Trigonal WTaSeTe3 from first principles

WTaSeTe3 was derived from WMoSeTe3 (P3m1; itself made from WTe2 by substitution) by replacing Mo by Ta.

How was it computed?
We optimised the atoms and lattice with plane-wave rev-vdW-DF2 in VASP, keeping the symmetry.

Computing times, on virtual CPUs of a shared server
Method | k-points | One run
rev-vdW-DF2 (VASP) | 11×11×3 | 2.9 min on 2 CPUs
r2SCAN+rVV10 (VASP) | 11×11×3 | 5 min on 2 CPUs
One run is the wall time to compute the 6-atom cell from scratch, at fixed geometry with those k-points, plus any analysis of its bands, orbitals and charges, which differs between methods.

The density of states is a broadened average over interpolated bands, and can be 20% or more from the value at the Fermi level itself.

What does the calculation predict?
Property | rev-vdW-DF2
Formation energy (eV/atom) | −0.301
Volume per atom (Å³) | 25.00
Density of states at E_F (states/eV per atom) | 0.54

It has no band gap in rev-vdW-DF2.

Where are the atoms?
The crystal is trigonal (P3m1). Its primitive cell in POSCAR format:
WTaSeTe3
1.0
3.5463 0 0
-1.7732 3.0712 0
0 0 13.7722
Se Ta Te W
1 1 3 1
Direct
0 0 0.1205
0.6667 0.3333 0.2374
0.6667 0.3333 0.8874
0 0 0.3763
0.6667 0.3333 0.6231
0 0 0.7553